Relaxed structures: AgCrTeF2

In AgCrTeF2, one F atom in 12 was replaced by O, S or Cl. All runs used one cell of 30 atoms, in which the atoms and the lattice relaxed.

AgCrTeF2 (P2/m), spin-polarized, relaxed in PBEsol:
{"group": "P2/m", "cell": {"a": 3.906, "b": 5.723, "c": 3.908, "beta": 90.01}, "sites": [["Ag", "1a", 0, 0, 0], ["Cr", "1h", 0.5, 0.5, 0.5], ["F", "1e", 0.5, 0.5, 0], ["F", "1f", 0, 0.5, 0.5], ["Te", "1g", 0.5, 0, 0.5]]}

AgCrTeF2 (started in P2/m), spin-polarized, relaxed in r2SCAN:
{"group": "Pmmm", "cell": {"a": 3.935, "b": 3.938, "c": 5.821}, "sites": [["Ag", "1a", 0, 0, 0], ["Cr", "1h", 0.5, 0.5, 0.5], ["F", "1d", 0.5, 0, 0.5], ["F", "1g", 0, 0.5, 0.5], ["Te", "1f", 0.5, 0.5, 0]]}

O substituting for F in AgCrTeF2 (P2/m), 1 in 12, spin-polarized, relaxed in PBEsol:
30
Lattice="-3.858 -3.9205 -5.708 3.8579 3.9221 -5.709 7.7188 -3.9242 0.0006" pbc="T T T"
F 5.937 -3.928 -8.567
Cr -1.908 -1.963 -8.568
F 0.027 -2.044 -8.567
Cr 1.979 -1.973 -8.568
F 3.917 -2.024 -8.568
Cr 5.956 -1.967 -8.57
Cr 9.479 -1.97 -8.57
O 7.718 -1.703 -8.556
F 1.861 -0.009 -8.568
F 5.665 0.01 -8.57
Ag 7.719 -0.014 -5.759
Te 1.934 -5.899 -5.715
Ag 0.006 -3.933 -5.685
Ag 3.861 -3.934 -5.667
Te -1.937 -1.983 -5.714
Te 1.934 -1.969 -5.712
Te 5.791 -1.978 -5.709
Ag -0.008 -0.023 -5.669
Ag 3.864 -0.012 -5.741
Te 1.921 1.937 -5.711
Te 5.793 1.951 -5.716
F 5.896 -3.899 -2.86
F -0.074 -1.994 -2.859
Cr 1.867 -1.972 -2.859
F 3.831 -1.977 -2.859
Cr 5.783 -1.966 -2.86
F 7.732 -1.864 -2.856
F 1.858 0.002 -2.858
F 5.785 -0.006 -2.858
Ag -0.008 -0.024 -0.052

S substituting for F in AgCrTeF2 (P2/m), 1 in 12, spin-polarized, relaxed in PBEsol:
30
Lattice="-3.9865 -3.8566 -5.7339 3.9865 3.8566 -5.7339 7.973 -3.8546 0" pbc="T T T"
Ag 8.013 -3.683 -10.964
S 7.958 -1.92 -9.051
Cr 5.955 -5.77 -8.585
F 5.733 -3.868 -8.573
F 3.804 -2.13 -8.61
Cr 1.911 -1.92 -8.594
F -0.045 -1.7 -8.615
Cr 5.761 -1.931 -8.549
F 2.287 -0.002 -8.538
F 5.657 0.016 -8.538
Te 1.743 -5.851 -5.799
Ag -0.015 -3.85 -5.813
Ag 8.079 -3.743 -5.82
Te -1.773 -1.848 -5.799
Ag 7.837 -0.098 -5.82
Ag 3.972 0.007 -5.781
Te 2.042 -1.959 -5.732
Te 5.862 -2.003 -5.748
Te 10.054 -1.838 -5.748
Te 5.902 1.973 -5.732
Ag 3.917 -4.015 -5.23
F 4.002 -2.143 -2.881
Cr 2.046 -1.923 -2.86
Cr 5.975 -1.927 -2.852
F 7.958 -1.92 -2.865
F 0.153 -1.713 -2.876
F 2.242 0.016 -2.9
F 5.701 -0.002 -2.9
F 6.197 -3.83 -2.839
Cr -1.804 -1.912 -2.815

S substituting for F in AgCrTeF2 (P2/m), 1 in 12, spin-polarized, relaxed in r2SCAN:
30
Lattice="-4.029 -3.8885 -5.8266 4.029 3.8885 -5.8266 8.0614 -3.8901 0" pbc="T T T"
Ag 8.092 -3.733 -11.089
S 8.046 -1.939 -9.159
F -0.048 -1.76 -8.763
Cr 6.015 -5.819 -8.737
F 5.795 -3.902 -8.727
F 3.84 -2.103 -8.745
Cr 5.802 -1.954 -8.696
Cr 1.929 -1.935 -8.737
F 2.275 -0.001 -8.681
F 5.755 0.013 -8.681
Te 1.775 -5.885 -5.903
Ag -0.014 -3.883 -5.925
Ag 8.156 -3.796 -5.899
Te -1.803 -1.88 -5.903
Ag 7.936 -0.083 -5.899
Ag 4.015 0.006 -5.875
Te 2.059 -1.978 -5.828
Te 5.944 -2.01 -5.843
Te 10.148 -1.868 -5.843
Te 5.971 1.99 -5.828
Ag 3.971 -4.034 -5.262
F 2.212 0.013 -2.95
F 5.818 -0.002 -2.95
F 6.268 -3.865 -2.9
F 4.049 -2.117 -2.937
Cr -1.801 -1.923 -2.869
Cr 2.072 -1.942 -2.91
Cr 6.048 -1.948 -2.911
F 8.046 -1.939 -2.924
F 0.161 -1.774 -2.918

Cl substituting for F in AgCrTeF2 (P2/m), 1 in 12, spin-polarized, relaxed in PBEsol:
{"group": "C2/m", "cell": {"a": 11.134, "b": 11.468, "c": 8.902, "beta": 110.44}, "sites": [["Ag", "4h", 0, 0.2516, 0.5], ["Ag", "8j", 0.1561, 0.2452, 0.1629], ["Cl", "2a", 0, 0, 0], ["Cr", "4i", 0.0836, 0.5, 0.8348], ["Cr", "4i", 0.096, 0, 0.8099], ["Cr", "4i", 0.2462, 0.5, 0.5093], ["F", "2b", 0, 0.5, 0], ["F", "4i", 0.0707, 0.5, 0.3565], ["F", "4i", 0.0713, 0, 0.3587], ["F", "4i", 0.1859, 0.5, 0.6918], ["F", "4i", 0.1946, 0, 0.6694], ["F", "4i", 0.2401, 0.5, 0.0172], ["Te", "4f", 0.25, 0.25, 0.5], ["Te", "8j", 0.0919, 0.2513, 0.8283]]}

Cl substituting for F in AgCrTeF2 (P2/m), 1 in 12, spin-polarized, relaxed in r2SCAN:
{"group": "C2/m", "cell": {"a": 11.235, "b": 11.687, "c": 8.986, "beta": 110.47}, "sites": [["Ag", "4h", 0, 0.2524, 0.5], ["Ag", "8j", 0.158, 0.2468, 0.1635], ["Cl", "2a", 0, 0, 0], ["Cr", "4i", 0.0837, 0.5, 0.8355], ["Cr", "4i", 0.0963, 0, 0.8098], ["Cr", "4i", 0.2466, 0.5, 0.5093], ["F", "2b", 0, 0.5, 0], ["F", "4i", 0.0727, 0, 0.3544], ["F", "4i", 0.0736, 0.5, 0.3507], ["F", "4i", 0.1814, 0.5, 0.6877], ["F", "4i", 0.1889, 0, 0.6645], ["F", "4i", 0.2401, 0.5, 0.0179], ["Te", "4f", 0.25, 0.25, 0.5], ["Te", "8j", 0.0902, 0.253, 0.8284]]}
